Relaxed structures: Sn2S3Se

Sheets with different numbers of (100) layers were taken from layered Sn2S3Se, stacked as in the bulk. Indices refer to the conventional cell of the ordered crystal (C2/m). On the hexagonal axes of the simpler crystal in which S and Se aren't told apart, (100) is of the type {0001}. Each sheet stands free in vacuum, and its atoms and in-plane lattice relaxed.

Sn2S3Se (C2/m), relaxed in HSE06+D3 (VASP):
{"group": "C2/m", "cell": {"a": 13.88, "b": 3.69, "c": 12.768, "beta": 116.69}, "sites": [["S", "4i", 0.1149, 0.5, 0.1426], ["S", "4i", 0.116, 0, 0.3906], ["S", "4i", 0.1166, 0.5, 0.638], ["Se", "4i", 0.1293, 0, 0.8958], ["Sn", "2a", 0, 0, 0], ["Sn", "2c", 0, 0, 0.5], ["Sn", "4i", 0.0003, 0.5, 0.7476]]}

Sn2S3Se (C2/m), relaxed in rev-vdW-DF2 (Quantum ESPRESSO):
{"group": "C2/m", "cell": {"a": 13.525, "b": 3.736, "c": 12.925, "beta": 118.04}, "sites": [["S", "4i", 0.1232, 0.5, 0.6423], ["S", "4i", 0.1233, 0.5, 0.1466], ["S", "4i", 0.1252, 0, 0.3965], ["Se", "4i", 0.1352, 0, 0.8981], ["Sn", "2a", 0, 0, 0], ["Sn", "2c", 0, 0, 0.5], ["Sn", "4i", 0.0024, 0.5, 0.2539]]}

Sn2S3Se (C2/m), relaxed in r2SCAN+D3(BJ) (VASP):
{"group": "C2/m", "cell": {"a": 13.646, "b": 3.702, "c": 12.807, "beta": 117.48}, "sites": [["S", "4i", 0.1195, 0.5, 0.1447], ["S", "4i", 0.1199, 0.5, 0.6405], ["S", "4i", 0.1212, 0, 0.3941], ["Se", "4i", 0.1318, 0, 0.8966], ["Sn", "2a", 0, 0, 0], ["Sn", "2c", 0, 0, 0.5], ["Sn", "4i", 0.0016, 0.5, 0.2535]]}

A sheet of Sn2S3Se (C2/m), 1 layer, relaxed in HSE06+D3 (VASP):
12
Lattice="3.6905 0 0 0 12.7556 0 0 0 16.2307" pbc="T T F"
Se 0 2.109 6.454
S 1.845 5.367 6.644
S 0 8.518 6.725
S 1.845 11.632 6.714
Sn 1.845 3.217 8.042
Sn 0 0 8.115
Sn 0 6.378 8.115
Sn 1.845 9.539 8.188
S 1.845 1.123 9.516
S 0 4.237 9.505
S 1.845 7.389 9.587
Se 0 10.646 9.776

A sheet of Sn2S3Se (C2/m), 1 layer, relaxed in rev-vdW-DF2 (Quantum ESPRESSO):
12
Lattice="3.7228 0 0 0 12.8601 0 0 0 16.2307" pbc="T T F"
Se 0 2.128 6.423
S 1.861 5.41 6.612
S 0 8.589 6.689
S 1.861 11.729 6.678
Sn 1.861 3.242 8.047
Sn 0 0 8.115
Sn 0 6.43 8.115
Sn 1.861 9.618 8.184
S 0 4.272 9.541
S 1.861 1.131 9.553
S 1.861 7.45 9.619
Se 0 10.732 9.808

A sheet of Sn2S3Se (C2/m), 1 layer, relaxed in r2SCAN+D3(BJ) (VASP):
12
Lattice="3.7012 0 0 0 12.7888 0 0 0 16.2307" pbc="T T F"
Se 0 2.118 6.447
S 1.851 5.38 6.634
S 0 8.54 6.711
S 1.851 11.665 6.7
Sn 1.851 3.225 8.047
Sn 0 0 8.115
Sn 0 6.394 8.115
Sn 1.851 9.564 8.183
S 1.851 1.124 9.53
S 0 4.249 9.52
S 1.851 7.409 9.597
Se 0 10.671 9.784

A sheet of Sn2S3Se (C2/m), 2 layers, relaxed in HSE06+D3 (VASP):
24
Lattice="3.6897 0 0 0 12.7596 0 0 0 22.1881" pbc="T T F"
Se 0 2.113 6.338
S 1.845 5.345 6.525
S 1.845 11.637 6.549
S 0 8.489 6.553
Sn 1.845 3.206 7.94
Sn 0 6.366 7.987
Sn 1.845 9.527 7.996
Sn 0 12.748 7.964
S 1.845 1.098 9.383
S 0 4.234 9.396
S 1.845 7.397 9.436
Se 0 10.621 9.589
Se 1.845 11.755 12.599
S 0 2.219 12.752
S 1.845 5.382 12.792
S 0 8.518 12.805
Sn 0 0.089 14.192
Sn 1.845 3.25 14.202
Sn 0 6.41 14.248
Sn 1.845 9.628 14.224
S 1.845 1.127 15.635
S 0 10.738 15.639
S 0 4.271 15.663
Se 1.845 7.503 15.851

A sheet of Sn2S3Se (C2/m), 2 layers, relaxed in rev-vdW-DF2 (Quantum ESPRESSO):
24
Lattice="3.7308 0 0 0 12.8947 0 0 0 22.1881" pbc="T T F"
Se 0 2.145 6.445
S 1.865 5.401 6.632
S 0 8.569 6.635
S 1.865 11.772 6.636
Sn 1.865 3.244 8.083
Sn 0 6.435 8.124
Sn 1.865 9.627 8.1
Sn 0 12.887 8.092
S 1.865 1.111 9.554
S 0 4.285 9.574
S 1.865 7.487 9.598
Se 0 10.724 9.733
Se 1.865 11.889 12.455
S 0 2.231 12.59
S 1.865 5.433 12.614
S 0 8.607 12.634
Sn 0 0.091 14.088
Sn 1.865 3.283 14.064
Sn 0 6.474 14.105
Sn 1.865 9.726 14.096
S 1.865 1.149 15.553
S 0 4.317 15.556
S 0 10.841 15.552
Se 1.865 7.573 15.743

A sheet of Sn2S3Se (C2/m), 2 layers, relaxed in r2SCAN+D3(BJ) (VASP):
24
Lattice="3.7019 0 0 0 12.7973 0 0 0 22.1881" pbc="T T F"
Se 0 2.131 6.417
S 1.851 5.364 6.608
S 0 8.509 6.617
S 1.851 11.68 6.611
Sn 1.851 3.22 8.036
Sn 0 12.79 8.043
Sn 0 6.388 8.081
Sn 1.851 9.557 8.064
S 1.851 1.101 9.481
S 0 4.251 9.505
S 1.851 7.43 9.535
Se 0 10.649 9.668
Se 1.851 11.792 12.52
S 0 2.215 12.653
S 1.851 5.393 12.683
S 0 8.544 12.707
Sn 0 0.088 14.124
Sn 1.851 3.256 14.107
Sn 1.851 9.652 14.145
Sn 0 6.424 14.152
S 1.851 1.135 15.571
S 0 4.281 15.58
S 0 10.762 15.577
Se 1.851 7.514 15.771
